Relaxed structures: Sc4Si2N

In Sc4Si2N, a fraction x of the N atoms was replaced by C. Every composition used one cell of 14 atoms with 2 of these sites, and the atoms and the lattice relaxed.

Sc8Si4CN (Cmmm), relaxed in PBEsol (VASP):
{"group": "Cmmm", "cell": {"a": 5.993, "b": 14.009, "c": 5.993}, "sites": [["C", "2a", 0, 0, 0], ["N", "2c", 0, 0.5, 0.5], ["Sc", "4i", 0, 0.1639, 0], ["Sc", "4j", 0, 0.3351, 0.5], ["Sc", "8o", 0.2481, 0.5, 0.252], ["Si", "4i", 0, 0.3614, 0], ["Si", "4j", 0, 0.1388, 0.5]]}

Sc4Si2C (Fmmm), relaxed in r2SCAN (VASP):
{"group": "Fmmm", "cell": {"a": 6.112, "b": 6.114, "c": 14.13}, "sites": [["C", "4a", 0, 0, 0], ["Sc", "8e", 0.25, 0.25, 0], ["Sc", "8i", 0, 0, 0.1645], ["Si", "8i", 0, 0, 0.3616]]}

Sc4Si2C (Fmmm), relaxed in PBEsol (VASP):
{"group": "Fmmm", "cell": {"a": 6.053, "b": 6.055, "c": 13.988}, "sites": [["C", "4a", 0, 0, 0], ["Sc", "8e", 0.25, 0.25, 0], ["Sc", "8i", 0, 0, 0.1646], ["Si", "8i", 0, 0, 0.3624]]}
